Relaxed structures: NaGeI3

Sheets with different numbers of (100) layers were taken from layered NaGeI3, stacked as in the bulk. Indices refer to the conventional cell of the ordered crystal (P21/m). Each sheet stands free in vacuum, and its atoms and in-plane lattice relaxed.

NaGeI3 (P21/m), relaxed in PBE+D3(BJ) (GPAW):
{"group": "P2_1/m", "cell": {"a": 6.117, "b": 8.272, "c": 7.72, "beta": 113.02}, "sites": [["Ge", "2e", 0.0222, 0.75, 0.9603], ["I", "2e", 0.4566, 0.75, 0.9338], ["I", "4f", 0.1598, 0.5108, 0.3073], ["Na", "2e", 0.2525, 0.25, 0.6397]]}

A sheet of NaGeI3 (P21/m), 1 layer, relaxed in PBE+D3(BJ) (GPAW):
10
Lattice="8.4002 0 0 0 6.282 0 0 0 18.1003" pbc="T T F"
Ge 6.3 0.057 6.678
I 4.317 4.437 6.694
I 8.283 4.437 6.694
I 2.1 1.555 8.724
Na 2.1 4.792 8.977
Na 6.3 3.596 9.123
I 6.3 0.552 9.376
Ge 2.1 2.05 11.422
I 0.117 3.951 11.406
I 4.083 3.951 11.406

A sheet of NaGeI3 (P21/m), 2 layers, relaxed in PBE+D3(BJ) (GPAW):
20
Lattice="8.4219 0 0 0 6.4441 0 0 0 24.2168" pbc="T T F"
I 4.348 4.357 6.271
I 8.285 4.357 6.271
Ge 6.316 6.273 6.328
I 2.105 1.372 8.173
Na 2.105 4.756 8.46
Na 6.316 3.372 8.636
I 6.316 0.3 9.032
I 0.143 3.823 10.842
I 4.068 3.823 10.842
Ge 2.105 1.854 10.898
Ge 6.316 2.467 13.318
I 4.354 0.498 13.375
I 8.279 0.498 13.375
I 2.105 4.021 15.185
Na 2.105 0.95 15.581
Na 6.316 6.01 15.757
I 6.316 2.95 16.044
Ge 2.105 4.493 17.889
I 0.137 6.409 17.946
I 4.074 6.409 17.946
